Relaxed structures: Ti4MnIr

The outermost plane of Ir on both faces of a (110) film of Ti4MnIr was replaced by Co, Cu or Pt. The film has 24 atoms in its cell. They relaxed, at the in-plane lattice that an earlier step gave it.

A (110) film of Ti4MnIr, about 8 Å thick, spin-polarized, relaxed in PBEsol:
24
Lattice="9.4785 0 0 0 4.2734 0 0 0 19.4121" pbc="T T F"
Ti 3.296 2.137 6.436
Ti 6.183 2.137 6.436
Ti 1.354 0 6.637
Ir 4.739 0 6.617
Ti 8.125 0 6.637
Mn 0 2.137 6.698
Mn 0 0 8.631
Ti 3.174 0 8.621
Ti 6.304 0 8.621
Ti 1.446 2.137 8.633
Ir 4.739 2.137 8.623
Ti 8.032 2.137 8.633
Ti 1.446 0 10.779
Ir 4.739 0 10.789
Ti 8.032 0 10.779
Mn 0 2.137 10.781
Ti 3.174 2.137 10.791
Ti 6.304 2.137 10.791
Mn 0 0 12.714
Ti 1.354 2.137 12.775
Ir 4.739 2.137 12.795
Ti 8.125 2.137 12.775
Ti 3.296 0 12.976
Ti 6.183 0 12.976

A (110) film of Ti4MnIr, about 8 Å thick, with Co for the outermost Ir, relaxed in PBEsol:
24
Lattice="9.4785 0 0 0 4.2734 0 0 0 19.5403" pbc="T T F"
Ti 3.335 2.137 6.567
Ti 6.144 2.137 6.567
Ti 1.354 0 6.706
Ti 8.125 0 6.706
Co 4.739 0 6.816
Mn 0 2.137 6.767
Mn 0 0 8.695
Ti 3.188 0 8.667
Ti 6.29 0 8.667
Ti 1.447 2.137 8.696
Ir 4.739 2.137 8.692
Ti 8.032 2.137 8.696
Ti 1.447 0 10.844
Ir 4.739 0 10.848
Ti 8.032 0 10.844
Mn 0 2.137 10.845
Ti 3.188 2.137 10.874
Ti 6.29 2.137 10.874
Co 4.739 2.137 12.725
Mn 0 0 12.773
Ti 1.354 2.137 12.834
Ti 8.125 2.137 12.834
Ti 3.335 0 12.973
Ti 6.144 0 12.973

A (110) film of Ti4MnIr, about 8 Å thick, with Cu for the outermost Ir, relaxed in PBEsol:
24
Lattice="9.4785 0 0 0 4.2734 0 0 0 19.5403" pbc="T T F"
Cu 4.739 0 6.601
Ti 3.234 2.137 6.62
Ti 6.245 2.137 6.62
Ti 1.344 0 6.704
Ti 8.134 0 6.704
Mn 0 2.137 6.772
Mn 0 0 8.694
Ti 3.172 0 8.671
Ti 6.307 0 8.671
Ti 1.446 2.137 8.705
Ir 4.739 2.137 8.66
Ti 8.032 2.137 8.705
Ti 1.446 0 10.836
Ti 8.032 0 10.836
Mn 0 2.137 10.846
Ir 4.739 0 10.88
Ti 3.172 2.137 10.869
Ti 6.307 2.137 10.869
Mn 0 0 12.769
Ti 1.344 2.137 12.836
Ti 8.134 2.137 12.836
Ti 3.234 0 12.92
Ti 6.245 0 12.92
Cu 4.739 2.137 12.939

A (110) film of Ti4MnIr, about 8 Å thick, with Pt for the outermost Ir, relaxed in PBEsol:
24
Lattice="9.4785 0 0 0 4.2734 0 0 0 19.5403" pbc="T T F"
Ti 3.244 2.137 6.539
Ti 6.234 2.137 6.539
Pt 4.739 0 6.593
Ti 1.353 0 6.705
Ti 8.125 0 6.705
Mn 0 2.137 6.763
Mn 0 0 8.698
Ti 3.17 0 8.688
Ti 6.309 0 8.688
Ti 1.448 2.137 8.694
Ir 4.739 2.137 8.669
Ti 8.03 2.137 8.694
Ti 1.448 0 10.846
Ti 8.03 0 10.846
Mn 0 2.137 10.843
Ir 4.739 0 10.871
Ti 3.17 2.137 10.853
Ti 6.309 2.137 10.853
Mn 0 0 12.777
Ti 1.353 2.137 12.835
Ti 8.125 2.137 12.835
Pt 4.739 2.137 12.947
Ti 3.244 0 13.001
Ti 6.234 0 13.001
